Relaxed structures: MoPtSe4

In MoPtSe4, every Se atom was replaced by S or Te. Each began in the structure of MoPtSe4, and the atoms and the lattice relaxed within its symmetry.

MoPtSe4 (P-6m2), relaxed in rVV10:
{"group": "P-6m2", "cell": {"a": 3.455, "c": 12.812}, "sites": [["Mo", "1e", "2/3", "1/3", 0], ["Pt", "1d", "1/3", "2/3", 0.5], ["Se", "2h", "1/3", "2/3", 0.1293], ["Se", "2i", "2/3", "1/3", 0.3713]]}

MoPtS4 (P-6m2), relaxed in rVV10:
{"group": "P-6m2", "cell": {"a": 3.321, "c": 12.147}, "sites": [["Mo", "1e", "2/3", "1/3", 0], ["Pt", "1d", "1/3", "2/3", 0.5], ["S", "2h", "1/3", "2/3", 0.1272], ["S", "2i", "2/3", "1/3", 0.3734]]}

MoPtS4 (P-6m2), held on the lattice of MoPtSe4, relaxed in rVV10:
{"group": "P-6m2", "cell": {"a": 3.455, "c": 12.817}, "sites": [["Mo", "1e", "2/3", "1/3", 0], ["Pt", "1d", "1/3", "2/3", 0.5], ["S", "2h", "1/3", "2/3", 0.1182], ["S", "2i", "2/3", "1/3", 0.3854]]}
